Relaxed structures: BaSnO3

In BaSnO3, one Ba atom in 8 was replaced by Cs or Lu. All runs used one cell of 40 atoms, in which the atoms and the lattice relaxed.

Cs substituting for Ba in BaSnO3 (Pm-3m), 1 in 8, relaxed in r2SCAN:
{"group": "Pm-3m", "cell": {"a": 8.285}, "sites": [["Ba", "1b", 0.5, 0.5, 0.5], ["Ba", "3c", 0, 0.5, 0.5], ["Ba", "3d", 0, 0, 0.5], ["Cs", "1a", 0, 0, 0], ["O", "12i", 0, 0.2582, 0.2582], ["O", "12j", 0.2514, 0.2514, 0.5], ["Sn", "8g", 0.2497, 0.2497, 0.2497]]}

Cs substituting for Ba in BaSnO3 (Pm-3m), 1 in 8, relaxed in PBEsol:
{"group": "Pm-3m", "cell": {"a": 8.266}, "sites": [["Ba", "1b", 0.5, 0.5, 0.5], ["Ba", "3c", 0, 0.5, 0.5], ["Ba", "3d", 0, 0, 0.5], ["Cs", "1a", 0, 0, 0], ["O", "12i", 0, 0.2588, 0.2588], ["O", "12j", 0.2516, 0.2516, 0.5], ["Sn", "8g", 0.2497, 0.2497, 0.2497]]}

Lu substituting for Ba in BaSnO3 (Pm-3m), 1 in 8, relaxed in r2SCAN (doubtful: the result may have an error that comes from the set-up or the analysis):
40
Lattice="8.3077 0 -0.0211 0 8.2713 0 -0.021 0 8.2971" pbc="T T T"
Ba 4.193 0.003 0.039
O 6.248 2.228 0.001
Ba 4.223 4.138 0.04
Ba 8.272 4.138 0.027
O 6.248 6.049 0.001
O 2.088 4.138 1.823
O 6.21 0.003 1.979
Sn 2.032 2.048 2.047
O 4.12 2.064 2.007
Sn 2.032 6.229 2.047
O 4.12 6.213 2.007
Sn 6.229 2.055 2.057
Sn 6.229 6.222 2.057
O 8.285 2.139 2.155
O 6.181 4.138 2.207
O 8.285 6.138 2.155
O 2.081 0.003 2.323
Ba 8.263 0.003 4.012
Ba 4.12 0.003 4.102
Ba 4.167 4.138 4.087
Ba 8.273 4.138 4.1
O 6.171 1.93 4.171
O 2.09 2.259 4.157
O 2.09 6.018 4.157
O 6.171 6.347 4.171
O 1.897 0.003 6.113
O 6.263 4.138 6.093
Sn 2.086 2.101 6.206
Sn 6.217 2.067 6.237
Sn 2.086 6.176 6.206
Sn 6.217 6.21 6.237
O -0.001 1.916 6.307
O 4.136 1.997 6.29
O 4.136 6.28 6.29
O -0.001 6.361 6.307
O 6.456 0.003 6.538
O 2.048 4.138 6.48
Lu 0.234 0.003 7.651
O 1.819 1.667 8.277
O 1.819 6.61 8.277

Lu substituting for Ba in BaSnO3 (Pm-3m), 1 in 8, relaxed in PBEsol (doubtful: the result may have an error that comes from the set-up or the analysis):
40
Lattice="8.3081 0 -0.0194 0 8.2467 0 -0.0194 0 8.2615" pbc="T T T"
Ba 4.191 0.003 0.036
O 6.245 2.32 -0.003
Ba 4.229 4.126 0.042
Ba 8.281 4.126 0.037
O 6.245 5.932 -0.003
O 6.323 0.003 1.829
O 2.132 4.126 1.77
Sn 2.034 2.044 2.039
O 4.125 2.013 1.991
Sn 6.234 2.047 2.044
Sn 2.034 6.209 2.039
O 4.125 6.24 1.991
Sn 6.234 6.205 2.044
O 8.29 2.191 2.174
O 8.29 6.061 2.174
O 6.147 4.126 2.269
O 2.052 0.003 2.371
Ba 8.253 0.003 3.998
Ba 4.095 0.003 4.094
O 6.154 1.834 4.148
O 2.106 2.306 4.14
Ba 4.168 4.126 4.069
Ba 8.28 4.126 4.086
O 2.106 5.946 4.14
O 6.154 6.419 4.148
O 6.266 4.126 5.974
O 1.893 0.003 6.052
Sn 2.085 2.097 6.183
Sn 6.215 2.06 6.208
Sn 2.085 6.155 6.183
Sn 6.215 6.192 6.208
O -0.004 1.894 6.274
O 4.135 1.987 6.277
O 4.135 6.266 6.277
O -0.004 6.358 6.274
O 2.04 4.126 6.514
O 6.449 0.003 6.592
Lu 0.228 0.003 7.625
O 1.804 1.621 8.246
O 1.804 6.632 8.246
